Relaxed structures: Ti7Bi

One point defect at a time was put into Ti7Bi: Ti vacancy (next to 4 Bi and 8 Ti); Ti vacancy (next to 2 Bi and 10 Ti); Ti-on-Bi antisite. The perfect cell has 32 atoms. Its lattice was held, and the atoms relaxed.

A neutral Ti vacancy (next to 4 Bi and 8 Ti) in Ti7Bi (I4/mmm), 32-atom cell, relaxed in r2SCAN:
{"group": "C2/m", "cell": {"a": 11.527, "b": 11.527, "c": 9.197, "beta": 108.26}, "sites": [["Bi", "4g", 0, 0.2437, 0], ["Bi", "4i", 0.2435, 0, 0.9996], ["Ti", "2b", 0, 0.5, 0], ["Ti", "4e", 0.25, 0.25, 0], ["Ti", "4i", 0.125, 0.5, 0.5015], ["Ti", "4i", 0.126, 0, 0.5019], ["Ti", "8j", 0.0588, 0.126, 0.7311], ["Ti", "8j", 0.0602, 0.3746, 0.7373], ["Ti", "8j", 0.1243, 0.2506, 0.4971], ["Ti", "8j", 0.1915, 0.3741, 0.2633], ["Ti", "8j", 0.1933, 0.1257, 0.2682]]}

A neutral Ti vacancy (next to 4 Bi and 8 Ti) in Ti7Bi (I4/mmm), 32-atom cell, relaxed in PBEsol:
{"group": "C2/m", "cell": {"a": 11.435, "b": 11.435, "c": 9.052, "beta": 108.41}, "sites": [["Bi", "4g", 0, 0.2415, 0], ["Bi", "4i", 0.2412, 0, 0.9994], ["Ti", "2b", 0, 0.5, 0], ["Ti", "4e", 0.25, 0.25, 0], ["Ti", "4i", 0.1238, 0.5, 0.4994], ["Ti", "4i", 0.1267, 0, 0.5024], ["Ti", "8j", 0.0576, 0.1255, 0.7296], ["Ti", "8j", 0.0606, 0.3746, 0.7376], ["Ti", "8j", 0.1245, 0.2512, 0.4981], ["Ti", "8j", 0.1914, 0.3739, 0.2631], ["Ti", "8j", 0.193, 0.1249, 0.2697]]}

A neutral Ti vacancy (next to 2 Bi and 10 Ti) in Ti7Bi (I4/mmm), 32-atom cell, relaxed in r2SCAN:
31
Lattice="0 8.1509 0 -8.1509 0 0 -2.0377 2.0377 8.7338" pbc="T T T"
Ti -4.064 0.034 0.034
Bi -6.153 2.021 -0.001
Ti -4.095 4.041 0.036
Ti -8.13 4.126 0.019
Bi -6.081 6.128 0.011
Ti -0.012 8.096 0.015
Ti -8.153 2.038 2.318
Ti -4.074 2.037 2.266
Ti -6.133 4.091 2.283
Ti -2.016 4.097 2.292
Ti -6.133 8.134 2.293
Ti -2.018 8.131 2.283
Ti -4.076 6.114 2.35
Ti -6.154 2.038 4.296
Ti -1.997 2.036 4.295
Ti -4.075 4.019 4.334
Ti -4.077 8.208 4.336
Ti -5.996 6.114 4.434
Ti -2.156 6.118 4.432
Ti -8.151 4.081 4.457
Ti -8.152 8.148 4.458
Ti -8.148 2.047 6.396
Ti -4.078 2.045 6.39
Ti -6.116 4.072 6.422
Ti -2.036 4.073 6.387
Ti -4.079 6.104 6.39
Ti -6.12 8.154 6.396
Ti -2.028 8.156 6.413
Ti -8.149 6.103 6.458
Bi -4.035 4.085 8.726
Bi -4.107 8.14 8.731

A neutral Ti vacancy (next to 2 Bi and 10 Ti) in Ti7Bi (I4/mmm), 32-atom cell, relaxed in PBEsol:
31
Lattice="0.0001 8.0858 0 -8.0858 -0.0001 0 -2.0214 2.0214 8.5883" pbc="T T T"
Ti -3.996 0.114 0.026
Ti -4.09 3.929 0.031
Ti -8.038 4.177 0.033
Bi -2.122 6.023 0
Bi -5.964 6.111 0.005
Ti -0.047 7.947 0.028
Ti -4.041 2.016 2.197
Ti -6.082 4.055 2.232
Ti -2 8.067 2.234
Ti -8.087 2.021 2.318
Ti -1.997 4.067 2.27
Ti -4.043 6.068 2.335
Ti -6.091 8.064 2.272
Ti -6.107 2.025 4.239
Ti -1.979 2.014 4.241
Ti -4.046 3.973 4.248
Ti -8.082 4.093 4.342
Ti -4.038 8.155 4.258
Ti -5.962 6.06 4.35
Ti -2.125 6.076 4.351
Ti -8.094 8.039 4.351
Ti -8.081 2.032 6.255
Ti -4.047 2.03 6.306
Ti -6.062 4.034 6.343
Ti -2.024 4.038 6.259
Ti -4.047 6.054 6.274
Ti -6.066 8.092 6.265
Ti -8.083 6.055 6.361
Ti -2.017 8.1 6.356
Bi -8.193 3.995 8.584
Bi -3.934 4.082 8.583

A neutral Ti-on-Bi antisite in Ti7Bi (I4/mmm), 32-atom cell, relaxed in r2SCAN:
{"group": "C2/m", "cell": {"a": 11.527, "b": 11.527, "c": 9.197, "beta": 108.26}, "sites": [["Bi", "2a", 0, 0, 0], ["Bi", "4e", 0.25, 0.25, 0], ["Ti", "2b", 0, 0.5, 0], ["Ti", "4g", 0, 0.2677, 0], ["Ti", "4i", 0.1229, 0.5, 0.4906], ["Ti", "4i", 0.1243, 0, 0.4975], ["Ti", "4i", 0.2322, 0.5, 0.0003], ["Ti", "8j", 0.0591, 0.1255, 0.7354], ["Ti", "8j", 0.0593, 0.3762, 0.7409], ["Ti", "8j", 0.1263, 0.2497, 0.5042], ["Ti", "8j", 0.1883, 0.3761, 0.2586], ["Ti", "8j", 0.1916, 0.1252, 0.2654]]}

A neutral Ti-on-Bi antisite in Ti7Bi (I4/mmm), 32-atom cell, relaxed in PBEsol:
{"group": "C2/m", "cell": {"a": 11.435, "b": 11.435, "c": 9.052, "beta": 108.41}, "sites": [["Bi", "2a", 0, 0, 0], ["Bi", "4e", 0.25, 0.25, 0], ["Ti", "2b", 0, 0.5, 0], ["Ti", "4g", 0, 0.2669, 0], ["Ti", "4i", 0.1227, 0.5, 0.4915], ["Ti", "4i", 0.1252, 0, 0.4996], ["Ti", "4i", 0.2331, 0.5, 0.0005], ["Ti", "8j", 0.0588, 0.1256, 0.7348], ["Ti", "8j", 0.0593, 0.3762, 0.741], ["Ti", "8j", 0.1259, 0.2502, 0.5028], ["Ti", "8j", 0.1881, 0.3761, 0.2584], ["Ti", "8j", 0.1917, 0.1252, 0.2661]]}
